Zn2GaSn (Pmma)

Zn2GaSn was modelled from Zn2GaAl (Pmma) by replacing Al by Sn.

How was it computed?
We optimised the atoms and lattice with plane-wave PBEsol in our DFT code, keeping the symmetry. We then ran the hybrid HSE06 (our DFT code) and the hybrid HISS (our DFT code) on the result. For comparison we relaxed it with the machine-learned potential MACE-MPA-0.

Computing times, on virtual CPUs of a shared AMD EPYC server
Method | k-points | One run
PBEsol (our DFT code) | 9×9×5 | 43 s on 1 CPU
MS-PBEl (VASP) | 9×9×5 | not given
HSE06 (our DFT code) | 7×7×4 | 50 s on 4 CPUs
HISS (our DFT code) | 7×7×4 | 52 s on 4 CPUs
MACE-MPA-0 | n/a | under 1 s on 1 CPU
One run is the wall time to compute the 8-atom cell from scratch, at fixed geometry with those k-points, plus any analysis of its bands, orbitals and charges, which differs between methods.

A machine-learned potential finds that this structure, once disturbed, distorts and gains at least 13 meV per atom. HSE06 tends to make a metal's bands too wide and its moments too large, so a GGA is often nearer to measurement. HISS tends to make a metal's bands too wide and its moments too large, so a GGA is often nearer to measurement. HISS is a doubly range-separated hybrid on PBE, with exact exchange only at middle range. The density of states is a broadened average over interpolated bands, and can be 20% or more from the value at the Fermi level itself.

What does the calculation predict?
Property | Method and value
Formation energy (eV/atom) | PBEsol gives 0.077, MACE-MPA-0 gives 0.059
Volume per atom (Å³) | PBEsol gives 18.36, MACE-MPA-0 gives 19.64
Density of states at E_F (states/eV per atom) | PBEsol gives 0.35, HSE06 gives 0.28, HISS gives 0.27
Highest phonon at Γ (cm⁻¹) | PBEsol gives 160, MACE-MPA-0 gives 141

It has no band gap in PBEsol. It has none in HSE06 or HISS either. With 12×12×6 k-points in place of 9×9×5, PBEsol gives a density of states at E_F of 0.38 states/eV per atom. r2SCAN in the program VASP has no result, as it relaxes the crystal to another structure.

What is known of its stability?
At 0 K, PBEsol finds it unstable, with imaginary vibration at the zone centre (down to 36i cm⁻¹). In PBEsol it is unstable against its elements.

Where are the atoms?
{"space_group": "Pmma (No. 51)", "abc_angstrom": [4.233, 4.182, 8.296], "angles": [90, 90, 90], "sites": [["Sn", "2f", 0.25, 0.5, 0.6473], ["Zn", "2e", 0.75, 0, 0.0957], ["Zn", "2f", 0.25, 0.5, 0.0981], ["Ga", "2e", 0.25, 0, 0.3329]]}